Crystal record: TiVW6 (P4/mmm)

This crystal was built from TiVMo6 (P4/mmm) by replacing Mo by W.

How was it computed?
We optimised the atoms and lattice with plane-wave r2SCAN, keeping the symmetry. For comparison we relaxed it with PBEsol.

Computing times, on virtual CPUs of a shared Intel Xeon server
Method | k-points | One run
r2SCAN | 9×9×6 | 1.7 min on 1 CPU
PBEsol | 9×9×6 | 67 s on 1 CPU
r2SCAN+SOC | 9×9×6 | 1.8 min on 2 CPUs
HSE06 | 7×7×5 | 91 s on 4 CPUs
HISS+SOC | 7×7×5 | 3.9 min on 16 CPUs
One run is the wall time to compute the 8-atom cell from scratch, at fixed geometry with those k-points, plus any analysis of its bands, orbitals and charges, which differs between methods.

The resistivity is only the part that phonons cause in a perfect, ordered crystal, by the Boltzmann equation with harmonic phonons and no thermal expansion. In tests, half of 74 compounds measured 1.1 to 2 times r2SCAN's value, or 1.2 to 2.1 times PBEsol's, in part from their defects. A quarter measured more, carbides often several times as much, and a few about a third less than was computed. Spin-orbit coupling is left out, and can matter with W: in tests with Ta, W, Re, Ir and Pt, leaving it out put the resistivity 4 to 36% low. The mean over directions is the inverse of the mean conductivity, and is near a polycrystal's value.

Where are the atoms?
data_TiVW6
_symmetry_space_group_name_H-M 'P4/mmm'
_symmetry_Int_Tables_number 123
_cell_length_a 4.436
_cell_length_b 4.436
_cell_length_c 6.292
_cell_angle_alpha 90
_cell_angle_beta 90
_cell_angle_gamma 90
loop_
_atom_site_label
_atom_site_fract_x
_atom_site_fract_y
_atom_site_fract_z
Ti1 0 0 0
V1 0.5 0.5 0.5
W1 0 0 0.5
W2 0.5 0.5 0
W3 0 0.5 0.2535

What does the calculation predict?
Formation energy (eV/atom): r2SCAN gives −0.075, PBEsol gives −0.089
Volume per atom (Å³): r2SCAN gives 15.48, PBEsol gives 15.24
Resistivity from phonons at 300 K (mean over directions), in μΩ cm: r2SCAN gives 5.36, PBEsol gives 4.54
Bulk modulus (GPa): PBEsol gives 280

It has no band gap in r2SCAN. It has none in HSE06 or HISS+SOC either.

What is known of its stability?
At 0 K, r2SCAN finds no imaginary vibration in a supercell of 144 atoms.